Relaxed structures: TiSnSe4

Sheets with different numbers of (100) layers were taken from layered TiSnSe4, stacked as in the bulk. Indices refer to the conventional cell of the ordered crystal (P2/m). On the hexagonal axes of the simpler crystal in which Ti and Sn aren't told apart, (100) is of the type {0001}. Each sheet stands free in vacuum, and its atoms and in-plane lattice relaxed.

TiSnSe4 (P2/m), relaxed in PBE+D3(BJ) (GPAW):
{"group": "P2/m", "cell": {"a": 5.798, "b": 3.643, "c": 6.599, "beta": 90.39}, "sites": [["Se", "2m", 0.2685, 0, 0.6906], ["Se", "2n", 0.2612, 0.5, 0.1538], ["Sn", "1f", 0, 0.5, 0.5], ["Ti", "1a", 0, 0, 0]]}
